Relaxed structures from a DFT study of H on O's site in ZrO2 (Pca21)

They can include metastable forms and reference structures, such as a clean host or a free molecule. Learned potentials proposed many of the starting structures, and made any amorphous part.

A periodic cell (HO63Zr32, charge -2, net moment 1 μB), relaxed in HSE06:
96
Lattice="10.5722 0 0 5.2861 -10.1442 0 5.2861 0 -10.1948" pbc="T T T"
Zr 16.019 -8.964 -10.191
Zr 13.354 -6.29 -10.165
Zr 18.692 -6.261 -10.165
Zr 16.021 -3.872 -10.169
Zr 8.105 -1.164 -10.169
Zr 10.705 -3.906 -10.14
O 14.715 -10.045 -8.998
O 19.926 -9.971 -8.966
O 17.298 -5.26 -8.901
O 12.045 -5.227 -8.903
O 9.339 -4.906 -8.927
O 14.67 -4.891 -8.908
O 12.028 -0.181 -8.922
O 6.671 -0.075 -8.936
H 11.423 -7.794 -8.769
O 16.592 -7.949 -8.375
O 8.705 -7.336 -8.391
O 13.945 -7.267 -8.394
O 11.284 -2.865 -8.369
O 6.02 -2.845 -8.383
O 8.632 -2.206 -8.378
O 13.941 -2.204 -8.394
Zr 18.349 -8.976 -7.655
Zr 10.386 -1.159 -7.652
Zr 5.135 -1.136 -7.654
Zr 15.685 -6.267 -7.649
Zr 7.801 -3.919 -7.634
Zr 13.052 -3.889 -7.641
Zr 12.79 -8.792 -7.529
Zr 10.504 -6.508 -7.524
O 9.108 -10.02 -6.388
O 14.433 -9.943 -6.399
O 6.506 -5.261 -6.37
O 14.446 -4.884 -6.374
O 11.776 -0.182 -6.384
O 11.832 -5.269 -6.317
O 9.159 -4.887 -6.345
O 6.557 -0.324 -6.328
O 7.233 -7.955 -5.833
O 15.157 -7.246 -5.824
O 7.239 -2.921 -5.798
O 12.487 -2.884 -5.83
O 4.568 -2.213 -5.835
O 9.855 -2.201 -5.826
O 9.856 -7.193 -5.639
O 12.599 -8.03 -5.54
Zr 10.749 -8.965 -5.167
Zr 15.996 -8.97 -5.137
Zr 8.085 -6.241 -5.078
Zr 13.396 -6.23 -5.063
Zr 5.464 -3.875 -5.106
Zr 10.722 -3.918 -5.111
Zr 8.098 -1.167 -5.125
Zr 13.367 -1.205 -5.099
O 11.974 -0.19 -3.85
O 9.323 -9.979 -3.846
O 14.632 -9.969 -3.844
O 11.994 -5.25 -3.787
O 6.707 -5.247 -3.8
O 9.348 -4.878 -3.793
O 14.647 -4.891 -3.821
O 6.695 -0.198 -3.806
O 5.972 -7.959 -3.302
O 5.982 -2.875 -3.275
O 11.277 -2.877 -3.288
O 3.341 -2.212 -3.286
O 8.626 -2.202 -3.266
O 11.242 -7.957 -3.196
O 8.595 -7.246 -3.232
O 13.925 -7.241 -3.225
Zr 7.753 -8.967 -2.589
Zr 13.001 -8.936 -2.575
Zr 5.105 -1.176 -2.561
Zr 10.38 -1.205 -2.584
Zr 5.121 -6.264 -2.544
Zr 10.382 -6.265 -2.524
Zr 7.746 -3.884 -2.524
Zr 13.034 -3.885 -2.523
O 9.115 -9.974 -1.303
O 14.407 -9.977 -1.308
O 3.829 -4.915 -1.276
O 1.199 -0.207 -1.308
O 6.477 -0.183 -1.269
O 6.458 -5.247 -1.248
O 11.754 -5.237 -1.248
O 9.099 -4.905 -1.246
O 7.196 -7.967 -0.784
O 12.515 -7.952 -0.714
O 4.578 -7.283 -0.744
O 9.851 -7.275 -0.71
O 1.926 -2.865 -0.725
O 7.203 -2.872 -0.726
O 4.553 -2.218 -0.741
O 9.854 -2.203 -0.747
Zr 5.424 -9.013 -0.102
Zr 8.082 -1.196 -0.008

A periodic cell (HO63Zr32, charge -3), relaxed in HSE06:
96
Lattice="10.5722 0 0 5.2861 -10.1442 0 5.2861 0 -10.1948" pbc="T T T"
Zr 16.025 -8.929 -10.18
Zr 13.369 -6.301 -10.177
Zr 16.03 -3.871 -10.186
Zr 18.713 -6.268 -10.148
Zr 10.702 -3.913 -10.146
Zr 8.101 -1.157 -10.136
O 14.8 -10.113 -9.027
O 19.962 -9.972 -8.959
O 17.292 -5.259 -8.906
O 12.063 -5.226 -8.902
O 9.318 -4.853 -8.94
O 14.667 -4.896 -8.923
O 12.079 -0.162 -8.906
O 6.715 -0.011 -8.913
H 11.494 -7.769 -8.729
O 14.058 -7.384 -8.564
O 16.649 -7.925 -8.381
O 8.777 -7.326 -8.365
O 11.287 -2.86 -8.386
O 6.021 -2.83 -8.401
O 13.941 -2.201 -8.394
O 8.62 -2.197 -8.347
Zr 18.379 -8.953 -7.656
Zr 15.656 -6.269 -7.667
Zr 5.152 -1.136 -7.653
Zr 7.8 -3.926 -7.635
Zr 13.051 -3.876 -7.638
Zr 10.41 -1.168 -7.646
Zr 12.834 -8.702 -7.401
Zr 10.615 -6.516 -7.447
O 9.122 -10.008 -6.386
O 14.456 -9.967 -6.4
O 6.48 -5.268 -6.376
O 14.432 -4.889 -6.402
O 11.787 -0.167 -6.38
O 11.77 -5.16 -6.291
O 9.123 -4.885 -6.335
O 6.543 -0.33 -6.329
O 15.102 -7.294 -5.893
O 7.238 -7.949 -5.829
O 7.219 -2.923 -5.787
O 12.471 -2.842 -5.834
O 4.557 -2.217 -5.847
O 9.837 -2.195 -5.818
O 9.907 -7.162 -5.563
O 12.693 -8.27 -5.267
Zr 10.754 -8.977 -5.123
Zr 15.984 -8.978 -5.144
Zr 13.287 -6.297 -5.147
Zr 8.076 -6.234 -5.08
Zr 5.432 -3.894 -5.111
Zr 10.681 -3.884 -5.082
Zr 8.076 -1.159 -5.128
Zr 13.369 -1.194 -5.1
O 14.61 -4.905 -3.853
O 9.302 -9.985 -3.831
O 14.621 -9.981 -3.845
O 6.68 -5.259 -3.814
O 11.95 -5.275 -3.793
O 9.306 -4.863 -3.792
O 6.654 -0.27 -3.773
O 11.959 -0.199 -3.843
O 5.95 -7.963 -3.322
O 5.951 -2.904 -3.26
O 11.267 -2.883 -3.267
O 3.331 -2.224 -3.294
O 8.618 -2.206 -3.264
O 8.57 -7.241 -3.233
O 13.912 -7.23 -3.194
O 11.2 -7.993 -3.142
Zr 7.742 -8.968 -2.588
Zr 12.988 -8.932 -2.613
Zr 5.089 -6.264 -2.562
Zr 10.368 -1.198 -2.574
Zr 10.37 -6.256 -2.543
Zr 7.72 -3.886 -2.53
Zr 13.029 -3.912 -2.543
Zr 5.09 -1.188 -2.537
O 9.092 -9.977 -1.295
O 14.4 -9.966 -1.311
O 6.45 -5.241 -1.26
O 11.753 -5.235 -1.256
O 3.822 -4.924 -1.29
O 9.102 -4.896 -1.256
O 1.186 -0.203 -1.296
O 6.461 -0.173 -1.248
O 7.189 -7.958 -0.808
O 9.867 -7.265 -0.763
O 12.537 -7.948 -0.702
O 4.601 -7.269 -0.719
O 1.93 -2.863 -0.727
O 7.203 -2.857 -0.735
O 4.544 -2.231 -0.738
O 9.854 -2.195 -0.742
Zr 5.45 -9.001 -0.076
Zr 8.079 -1.181 -0.012

A periodic cell (HO63Zr32, net moment 1 μB), relaxed in HSE06:
96
Lattice="10.5722 0 0 5.2861 -10.1442 0 5.2861 0 -10.1948" pbc="T T T"
Zr 16.031 -8.954 -10.189
Zr 13.356 -6.268 -10.187
Zr 18.688 -6.256 -10.174
Zr 10.724 -3.905 -10.169
Zr 16.021 -3.889 -10.188
Zr 8.101 -1.191 -10.177
Zr 13.379 -1.202 -10.191
O 14.679 -9.981 -8.907
O 19.969 -9.96 -8.923
O 17.295 -5.252 -8.91
O 12.026 -5.234 -8.902
O 9.334 -4.889 -8.925
O 14.66 -4.91 -8.911
O 12.031 -0.172 -8.914
O 6.725 -0.066 -8.925
H 11.309 -7.911 -8.533
O 16.579 -7.934 -8.381
O 8.705 -7.313 -8.383
O 13.875 -7.285 -8.37
O 11.289 -2.867 -8.383
O 6.021 -2.841 -8.401
O 8.639 -2.185 -8.368
O 13.94 -2.199 -8.386
Zr 13.099 -8.993 -7.599
Zr 18.341 -8.96 -7.637
Zr 10.419 -6.305 -7.569
Zr 15.694 -6.256 -7.638
Zr 7.776 -3.897 -7.648
Zr 13.054 -3.887 -7.636
Zr 5.126 -1.18 -7.642
Zr 10.426 -1.196 -7.633
O 9.134 -9.97 -6.365
O 14.427 -9.976 -6.359
O 6.49 -5.245 -6.371
O 9.147 -4.897 -6.368
O 14.432 -4.892 -6.366
O 6.523 -0.208 -6.367
O 11.777 -0.166 -6.365
O 11.81 -5.225 -6.346
O 12.483 -7.908 -5.885
O 7.214 -7.937 -5.832
O 15.133 -7.282 -5.847
O 7.222 -2.887 -5.825
O 12.494 -2.851 -5.839
O 4.576 -2.198 -5.841
O 9.86 -2.202 -5.824
O 9.844 -7.226 -5.696
Zr 10.737 -8.955 -5.124
Zr 16.03 -8.952 -5.083
Zr 8.089 -6.25 -5.072
Zr 13.381 -6.244 -5.096
Zr 5.455 -3.88 -5.093
Zr 10.74 -3.894 -5.09
Zr 8.092 -1.205 -5.081
Zr 13.382 -1.188 -5.087
O 9.369 -9.964 -3.816
O 14.657 -9.977 -3.822
O 6.712 -5.237 -3.808
O 12.009 -5.246 -3.808
O 9.361 -4.883 -3.804
O 14.65 -4.895 -3.822
O 6.724 -0.16 -3.826
O 12.013 -0.174 -3.821
O 6.005 -7.945 -3.285
O 11.294 -7.934 -3.287
O 13.936 -7.284 -3.312
O 6.004 -2.858 -3.287
O 11.294 -2.872 -3.286
O 3.362 -2.205 -3.287
O 8.638 -2.206 -3.274
O 8.625 -7.256 -3.235
Zr 5.116 -6.257 -2.553
Zr 10.403 -1.203 -2.561
Zr 7.773 -8.96 -2.546
Zr 13.041 -8.946 -2.549
Zr 10.402 -6.261 -2.54
Zr 7.759 -3.889 -2.532
Zr 13.05 -3.886 -2.538
Zr 5.119 -1.185 -2.54
O 9.128 -9.976 -1.26
O 14.416 -9.981 -1.28
O 6.479 -5.253 -1.26
O 11.772 -5.244 -1.262
O 3.845 -4.913 -1.277
O 9.123 -4.902 -1.257
O 1.202 -0.196 -1.285
O 6.488 -0.175 -1.271
O 4.554 -7.3 -0.783
O 7.19 -7.96 -0.727
O 12.5 -7.942 -0.732
O 9.847 -7.279 -0.72
O 1.928 -2.868 -0.732
O 7.204 -2.871 -0.73
O 4.561 -2.211 -0.731
O 9.854 -2.209 -0.742
Zr 5.421 -8.992 -0.084

A periodic cell (HO63Zr32, charge +1), relaxed in DD-RSH-CAM:
96
Lattice="10.5722 0 0 5.2861 -10.1442 0 5.2861 0 -10.1948" pbc="T T T"
Zr 16.029 -8.952 -10.172
Zr 13.371 -6.277 -10.18
Zr 18.66 -6.27 -10.17
Zr 10.731 -3.883 -10.184
Zr 16.016 -3.879 -10.178
Zr 8.097 -1.194 -10.159
Zr 13.379 -1.208 -10.166
O 14.72 -10.003 -8.889
O 19.997 -9.979 -8.902
O 11.992 -5.286 -8.882
O 17.314 -5.221 -8.903
O 9.36 -4.879 -8.897
O 14.662 -4.926 -8.904
O 12.064 -0.146 -8.901
O 6.767 -0.034 -8.919
H 11.27 -7.887 -8.426
O 16.61 -7.897 -8.414
O 8.732 -7.306 -8.413
O 13.904 -7.322 -8.411
O 11.308 -2.865 -8.413
O 6.029 -2.812 -8.425
O 8.654 -2.199 -8.385
O 13.948 -2.229 -8.402
Zr 13.142 -8.994 -7.579
Zr 18.347 -8.941 -7.618
Zr 15.69 -6.262 -7.619
Zr 10.353 -6.164 -7.589
Zr 7.741 -3.857 -7.633
Zr 13.048 -3.888 -7.621
Zr 5.121 -1.188 -7.611
Zr 10.442 -1.212 -7.615
O 9.11 -9.987 -6.355
O 6.449 -5.221 -6.357
O 9.102 -4.925 -6.37
O 14.379 -4.929 -6.352
O 6.477 -0.15 -6.365
O 11.757 -0.142 -6.355
O 14.409 -10.008 -6.344
O 11.737 -5.204 -6.339
O 7.192 -7.907 -5.858
O 12.457 -7.898 -5.92
O 9.834 -7.298 -5.885
O 15.108 -7.324 -5.876
O 7.193 -2.851 -5.853
O 12.483 -2.832 -5.869
O 4.556 -2.225 -5.861
O 9.844 -2.232 -5.85
Zr 16.032 -8.951 -5.061
Zr 10.734 -8.948 -5.083
Zr 8.085 -6.271 -5.06
Zr 13.371 -6.271 -5.072
Zr 5.439 -3.879 -5.066
Zr 10.745 -3.864 -5.051
Zr 8.092 -1.216 -5.059
Zr 13.383 -1.194 -5.072
O 9.404 -9.989 -3.803
O 14.687 -10.002 -3.806
O 6.754 -5.23 -3.805
O 12.051 -5.222 -3.8
O 9.4 -4.928 -3.812
O 14.686 -4.929 -3.804
O 6.758 -0.149 -3.815
O 12.051 -0.15 -3.807
O 6.03 -7.922 -3.297
O 11.321 -7.907 -3.334
O 8.67 -7.307 -3.311
O 13.962 -7.313 -3.323
O 6.028 -2.845 -3.304
O 11.322 -2.845 -3.306
O 3.388 -2.234 -3.314
O 8.671 -2.24 -3.307
Zr 7.782 -8.955 -2.523
Zr 13.051 -8.95 -2.535
Zr 5.128 -6.27 -2.524
Zr 10.419 -6.265 -2.525
Zr 7.769 -3.888 -2.523
Zr 13.065 -3.878 -2.516
Zr 5.127 -1.196 -2.525
Zr 10.413 -1.208 -2.54
O 14.407 -9.985 -1.256
O 6.47 -5.23 -1.256
O 11.749 -5.224 -1.255
O 3.822 -4.933 -1.253
O 9.109 -4.925 -1.261
O 1.176 -0.174 -1.272
O 6.469 -0.155 -1.259
O 9.104 -9.997 -1.248
O 12.481 -7.913 -0.769
O 4.556 -7.305 -0.753
O 9.826 -7.311 -0.766
O 1.912 -2.844 -0.751
O 4.544 -2.233 -0.757
O 9.834 -2.227 -0.765
O 7.166 -7.933 -0.73
O 7.192 -2.852 -0.75
Zr 5.416 -9.005 -0.058

A periodic cell (HO63Zr32, net moment 1 μB), relaxed in DD-RSH-CAM:
96
Lattice="10.5722 0 0 5.2861 -10.1442 0 5.2861 0 -10.1948" pbc="T T T"
Zr 16.017 -8.959 -10.171
Zr 13.342 -6.285 -10.164
Zr 18.67 -6.268 -10.162
Zr 10.716 -3.892 -10.159
Zr 16.009 -3.886 -10.167
Zr 8.09 -1.192 -10.162
Zr 13.369 -1.209 -10.172
O 14.695 -10.012 -8.907
O 19.975 -9.981 -8.918
O 12.027 -5.233 -8.882
O 17.314 -5.235 -8.897
O 9.356 -4.907 -8.907
O 14.67 -4.932 -8.899
O 12.044 -0.156 -8.904
O 6.728 -0.054 -8.913
H 11.309 -7.842 -8.586
O 16.589 -7.918 -8.397
O 8.716 -7.331 -8.393
O 13.878 -7.303 -8.371
O 11.3 -2.855 -8.399
O 6.025 -2.827 -8.413
O 8.646 -2.21 -8.388
O 13.948 -2.226 -8.402
Zr 13.077 -8.981 -7.566
Zr 18.337 -8.961 -7.621
Zr 10.381 -6.272 -7.568
Zr 15.687 -6.267 -7.615
Zr 7.759 -3.884 -7.626
Zr 13.052 -3.889 -7.616
Zr 5.125 -1.178 -7.626
Zr 10.42 -1.205 -7.618
O 9.116 -9.997 -6.364
O 14.408 -10.004 -6.353
O 6.459 -5.237 -6.356
O 9.112 -4.927 -6.364
O 14.397 -4.92 -6.35
O 11.756 -0.158 -6.359
O 11.766 -5.229 -6.335
O 6.515 -0.234 -6.334
O 15.127 -7.307 -5.856
O 12.479 -2.849 -5.853
O 4.556 -2.229 -5.859
O 7.201 -7.93 -5.848
O 12.51 -7.936 -5.817
O 9.825 -7.249 -5.752
O 7.206 -2.887 -5.834
O 9.838 -2.235 -5.846
Zr 10.741 -8.95 -5.118
Zr 16.022 -8.96 -5.072
Zr 8.082 -6.269 -5.054
Zr 13.378 -6.26 -5.061
Zr 5.444 -3.881 -5.073
Zr 10.734 -3.892 -5.067
Zr 8.083 -1.214 -5.068
Zr 13.382 -1.201 -5.074
O 9.387 -9.993 -3.816
O 14.675 -10.004 -3.814
O 6.738 -5.228 -3.795
O 12.036 -5.229 -3.792
O 9.385 -4.916 -3.796
O 14.676 -4.923 -3.804
O 6.744 -0.153 -3.804
O 12.034 -0.163 -3.816
O 6.015 -7.933 -3.304
O 11.298 -7.916 -3.298
O 8.641 -7.289 -3.267
O 13.951 -7.303 -3.306
O 11.305 -2.856 -3.305
O 6.013 -2.847 -3.3
O 3.374 -2.233 -3.306
O 8.652 -2.236 -3.292
Zr 7.772 -8.963 -2.539
Zr 13.031 -8.944 -2.537
Zr 5.12 -6.272 -2.529
Zr 10.4 -6.274 -2.516
Zr 7.757 -3.89 -2.514
Zr 13.049 -3.882 -2.514
Zr 5.119 -1.19 -2.53
Zr 10.399 -1.216 -2.547
O 9.098 -9.998 -1.258
O 14.391 -9.999 -1.27
O 3.811 -4.934 -1.258
O 1.173 -0.183 -1.278
O 6.459 -0.16 -1.256
O 6.45 -5.236 -1.244
O 11.74 -5.229 -1.247
O 9.087 -4.93 -1.245
O 7.167 -7.944 -0.758
O 4.533 -7.318 -0.786
O 4.537 -2.232 -0.751
O 9.831 -2.232 -0.759
O 12.476 -7.922 -0.748
O 9.82 -7.305 -0.732
O 7.184 -2.855 -0.744
O 1.904 -2.849 -0.746
Zr 5.411 -8.995 -0.072

A periodic cell (HO63Zr32, charge -1), relaxed in DD-RSH-CAM:
96
Lattice="10.5722 0 0 5.2861 -10.1442 0 5.2861 0 -10.1948" pbc="T T T"
Zr 16.014 -8.961 -10.169
Zr 13.325 -6.294 -10.15
Zr 18.674 -6.259 -10.16
Zr 16.007 -3.878 -10.151
Zr 8.096 -1.185 -10.165
Zr 13.37 -1.198 -10.183
Zr 10.709 -3.89 -10.136
O 14.689 -10.025 -8.94
O 19.948 -9.972 -8.945
O 12.052 -5.194 -8.89
O 17.317 -5.243 -8.889
O 9.368 -4.935 -8.911
O 14.683 -4.931 -8.89
O 12.035 -0.164 -8.907
O 6.696 -0.057 -8.917
H 11.371 -7.724 -8.805
O 16.58 -7.931 -8.383
O 8.719 -7.34 -8.383
O 6.029 -2.828 -8.402
O 11.296 -2.842 -8.392
O 8.643 -2.223 -8.398
O 13.951 -2.222 -8.413
O 13.857 -7.285 -8.335
Zr 18.336 -8.976 -7.629
Zr 15.686 -6.274 -7.612
Zr 7.78 -3.9 -7.621
Zr 13.06 -3.88 -7.622
Zr 10.396 -1.19 -7.63
Zr 5.131 -1.144 -7.639
Zr 12.964 -8.937 -7.528
Zr 10.415 -6.398 -7.524
O 9.102 -10.025 -6.376
O 14.409 -9.986 -6.372
O 6.467 -5.248 -6.355
O 9.13 -4.934 -6.366
O 14.411 -4.908 -6.351
O 11.754 -0.167 -6.37
O 11.787 -5.267 -6.338
O 6.554 -0.324 -6.316
O 4.557 -2.233 -5.859
O 7.225 -7.945 -5.846
O 15.154 -7.281 -5.835
O 7.229 -2.92 -5.815
O 12.479 -2.866 -5.848
O 9.844 -2.238 -5.848
O 12.579 -7.968 -5.695
O 9.843 -7.207 -5.675
Zr 10.764 -8.945 -5.176
Zr 16.014 -8.962 -5.091
Zr 8.079 -6.261 -5.054
Zr 5.456 -3.872 -5.079
Zr 10.732 -3.914 -5.088
Zr 8.091 -1.207 -5.081
Zr 13.378 -1.21 -5.076
Zr 13.396 -6.246 -5.043
O 9.369 -9.994 -3.838
O 14.671 -10 -3.827
O 6.735 -5.23 -3.782
O 12.03 -5.227 -3.786
O 9.38 -4.904 -3.789
O 14.678 -4.913 -3.802
O 6.738 -0.158 -3.797
O 12.016 -0.172 -3.831
O 6.006 -7.934 -3.319
O 11.287 -7.914 -3.254
O 13.948 -7.283 -3.272
O 11.295 -2.857 -3.313
O 6.008 -2.842 -3.299
O 3.365 -2.232 -3.306
O 8.649 -2.231 -3.279
O 8.621 -7.273 -3.246
Zr 7.768 -8.967 -2.564
Zr 10.39 -1.214 -2.554
Zr 13.013 -8.933 -2.542
Zr 5.12 -6.272 -2.529
Zr 10.384 -6.279 -2.506
Zr 7.753 -3.885 -2.503
Zr 13.04 -3.877 -2.51
Zr 5.116 -1.177 -2.549
O 9.098 -9.995 -1.279
O 14.393 -9.992 -1.285
O 3.803 -4.932 -1.26
O 1.175 -0.185 -1.289
O 6.454 -0.161 -1.258
O 6.432 -5.236 -1.232
O 11.728 -5.224 -1.24
O 9.069 -4.931 -1.232
O 7.179 -7.946 -0.796
O 4.533 -7.315 -0.785
O 4.535 -2.232 -0.754
O 9.833 -2.232 -0.76
O 12.481 -7.927 -0.727
O 9.821 -7.301 -0.703
O 7.183 -2.851 -0.743
O 1.904 -2.847 -0.746
Zr 5.421 -8.99 -0.088

A periodic cell (HO63Zr32, charge -2, net moment 1 μB), relaxed in DD-RSH-CAM:
96
Lattice="10.5722 0 0 5.2861 -10.1442 0 5.2861 0 -10.1948" pbc="T T T"
Zr 16.019 -8.957 -10.176
Zr 13.348 -6.299 -10.154
Zr 18.69 -6.267 -10.151
Zr 16.018 -3.864 -10.153
Zr 8.107 -1.172 -10.155
Zr 13.366 -1.197 -10.189
Zr 10.706 -3.903 -10.128
O 14.752 -10.082 -9.002
O 19.955 -9.994 -8.959
O 12.076 -5.198 -8.904
O 17.325 -5.244 -8.891
O 9.371 -4.932 -8.915
O 14.699 -4.913 -8.9
O 12.059 -0.159 -8.91
O 6.697 -0.056 -8.924
H 11.413 -7.762 -8.791
O 16.604 -7.931 -8.395
O 8.72 -7.358 -8.412
O 13.955 -7.29 -8.412
O 6.033 -2.823 -8.403
O 11.3 -2.843 -8.393
O 8.645 -2.229 -8.397
O 13.954 -2.229 -8.419
Zr 18.351 -8.971 -7.638
Zr 15.69 -6.275 -7.633
Zr 7.806 -3.914 -7.62
Zr 13.059 -3.883 -7.628
Zr 10.391 -1.172 -7.636
Zr 5.137 -1.145 -7.64
Zr 12.781 -8.774 -7.514
Zr 10.504 -6.511 -7.511
O 9.094 -10.034 -6.38
O 14.413 -9.955 -6.398
O 6.484 -5.246 -6.36
O 14.426 -4.899 -6.366
O 11.755 -0.164 -6.378
O 11.811 -5.254 -6.309
O 9.14 -4.901 -6.335
O 6.537 -0.307 -6.316
O 7.218 -7.935 -5.857
O 12.474 -2.86 -5.854
O 4.553 -2.233 -5.858
O 15.141 -7.266 -5.846
O 7.223 -2.9 -5.823
O 9.84 -2.222 -5.848
O 9.84 -7.212 -5.657
O 12.582 -8.01 -5.548
Zr 10.749 -8.959 -5.148
Zr 15.992 -8.966 -5.125
Zr 8.083 -6.25 -5.066
Zr 5.464 -3.868 -5.092
Zr 10.72 -3.913 -5.098
Zr 8.095 -1.167 -5.118
Zr 13.364 -1.21 -5.083
Zr 13.395 -6.228 -5.048
O 9.348 -10.001 -3.841
O 14.655 -9.986 -3.839
O 6.732 -5.229 -3.792
O 12.021 -5.231 -3.777
O 9.373 -4.899 -3.785
O 14.673 -4.912 -3.817
O 6.718 -0.178 -3.793
O 11.997 -0.172 -3.844
O 5.987 -7.936 -3.327
O 5.995 -2.853 -3.298
O 11.289 -2.858 -3.311
O 3.354 -2.234 -3.311
O 8.639 -2.222 -3.289
O 11.254 -7.938 -3.21
O 8.607 -7.267 -3.25
O 13.938 -7.261 -3.245
Zr 7.755 -8.964 -2.576
Zr 13.001 -8.926 -2.559
Zr 10.379 -1.214 -2.575
Zr 5.121 -6.269 -2.53
Zr 10.381 -6.27 -2.508
Zr 7.748 -3.877 -2.511
Zr 13.036 -3.877 -2.507
Zr 5.106 -1.184 -2.547
O 9.086 -9.998 -1.3
O 14.388 -9.989 -1.297
O 3.799 -4.938 -1.269
O 1.168 -0.189 -1.304
O 6.45 -0.163 -1.259
O 6.429 -5.227 -1.244
O 11.723 -5.215 -1.24
O 9.069 -4.926 -1.238
O 7.184 -7.947 -0.807
O 4.563 -7.304 -0.763
O 7.189 -2.846 -0.752
O 4.538 -2.245 -0.764
O 9.838 -2.226 -0.77
O 12.501 -7.931 -0.733
O 9.835 -7.296 -0.729
O 1.914 -2.844 -0.744
Zr 5.423 -9.008 -0.089

A periodic cell (HO63Zr32, charge -3), relaxed in DD-RSH-CAM:
96
Lattice="10.5722 0 0 5.2861 -10.1442 0 5.2861 0 -10.1948" pbc="T T T"
Zr 16.025 -8.918 -10.161
Zr 13.366 -6.313 -10.161
Zr 16.025 -3.864 -10.171
Zr 18.717 -6.276 -10.129
Zr 10.702 -3.909 -10.132
Zr 8.102 -1.165 -10.121
O 19.99 -9.996 -8.953
O 9.548 -0.002 -9.032
O 12.027 -10.141 -8.908
O 12.093 -5.198 -8.903
O 17.32 -5.242 -8.897
O 9.346 -4.874 -8.93
O 14.696 -4.92 -8.915
O 12.109 -0.141 -8.897
H 11.501 -7.74 -8.746
O 14.075 -7.413 -8.578
O 16.665 -7.905 -8.4
O 8.793 -7.348 -8.383
O 6.034 -2.812 -8.42
O 11.304 -2.836 -8.406
O 8.634 -2.217 -8.363
O 13.956 -2.228 -8.421
Zr 15.664 -6.274 -7.653
Zr 18.384 -8.95 -7.639
Zr 7.806 -3.921 -7.62
Zr 13.058 -3.87 -7.623
Zr 10.416 -1.178 -7.628
Zr 5.156 -1.146 -7.638
Zr 12.84 -8.695 -7.39
Zr 10.608 -6.51 -7.438
O 9.107 -10.023 -6.379
O 14.443 -9.984 -6.395
O 6.458 -5.255 -6.367
O 14.414 -4.902 -6.393
O 11.769 -0.151 -6.374
O 11.752 -5.152 -6.28
O 9.101 -4.896 -6.321
O 6.525 -0.318 -6.318
O 7.225 -7.928 -5.852
O 15.084 -7.315 -5.914
O 12.457 -2.821 -5.859
O 4.543 -2.236 -5.87
O 7.204 -2.902 -5.813
O 9.823 -2.216 -5.838
O 9.894 -7.179 -5.584
O 12.682 -8.256 -5.278
Zr 10.753 -8.971 -5.112
Zr 15.979 -8.975 -5.133
Zr 13.289 -6.293 -5.134
Zr 8.072 -6.241 -5.066
Zr 5.43 -3.888 -5.097
Zr 10.678 -3.881 -5.068
Zr 8.071 -1.161 -5.12
Zr 13.367 -1.2 -5.086
O 9.324 -10.004 -3.828
O 14.639 -9.995 -3.84
O 11.973 -5.258 -3.782
O 6.702 -5.241 -3.806
O 9.328 -4.88 -3.781
O 14.632 -4.92 -3.844
O 6.673 -0.251 -3.76
O 11.978 -0.181 -3.84
O 5.964 -7.94 -3.346
O 8.582 -7.262 -3.254
O 5.962 -2.882 -3.285
O 11.278 -2.861 -3.292
O 3.34 -2.244 -3.317
O 8.632 -2.226 -3.289
O 11.212 -7.973 -3.161
O 13.925 -7.247 -3.213
Zr 7.744 -8.966 -2.578
Zr 12.987 -8.921 -2.599
Zr 5.088 -6.268 -2.55
Zr 10.365 -1.204 -2.563
Zr 10.37 -6.259 -2.528
Zr 7.721 -3.879 -2.518
Zr 13.028 -3.904 -2.527
Zr 5.092 -1.192 -2.525
O 9.058 -10.003 -1.295
O 14.377 -9.98 -1.302
O 6.419 -5.216 -1.257
O 11.717 -5.209 -1.251
O 3.789 -4.949 -1.282
O 1.153 -0.181 -1.294
O 9.067 -4.92 -1.248
O 6.43 -0.15 -1.236
O 7.18 -7.94 -0.828
O 9.85 -7.287 -0.781
O 7.188 -2.831 -0.76
O 4.531 -2.257 -0.758
O 9.839 -2.218 -0.766
O 12.524 -7.925 -0.723
O 4.589 -7.288 -0.737
O 1.918 -2.844 -0.745
Zr 5.448 -8.997 -0.061
Zr 8.076 -1.181 0
